Relaxed structures: PdCu3

Biaxial strain was applied to PdCu3 in the (001) plane. Positive strain is tensile. The atoms and the rest of the lattice relaxed, so that the only stress is the imposed one.

PdCu3 (Pm-3m), -1.5% biaxial strain in the (001) plane, relaxed in PBEsol (VASP):
{"group": "P4/mmm", "cell": {"a": 3.601, "c": 3.73}, "sites": [["Cu", "1c", 0.5, 0.5, 0], ["Cu", "2e", 0, 0.5, 0.5], ["Pd", "1a", 0, 0, 0]]}

PdCu3 (Pm-3m), -3% biaxial strain in the (001) plane, relaxed in PBEsol (VASP):
{"group": "P4/mmm", "cell": {"a": 3.546, "c": 3.8}, "sites": [["Cu", "1c", 0.5, 0.5, 0], ["Cu", "2e", 0, 0.5, 0.5], ["Pd", "1a", 0, 0, 0]]}

PdCu3 (Pm-3m), -4.5% biaxial strain in the (001) plane, relaxed in PBEsol (VASP):
{"group": "P4/mmm", "cell": {"a": 3.492, "c": 3.873}, "sites": [["Cu", "1c", 0.5, 0.5, 0], ["Cu", "2e", 0, 0.5, 0.5], ["Pd", "1a", 0, 0, 0]]}

PdCu3 (Pm-3m), -4.5% biaxial strain in the (001) plane, other dimensions held, relaxed in PBEsol (VASP):
{"group": "P4/mmm", "cell": {"a": 3.492, "c": 3.656}, "sites": [["Cu", "1c", 0.5, 0.5, 0], ["Cu", "2e", 0, 0.5, 0.5], ["Pd", "1a", 0, 0, 0]]}
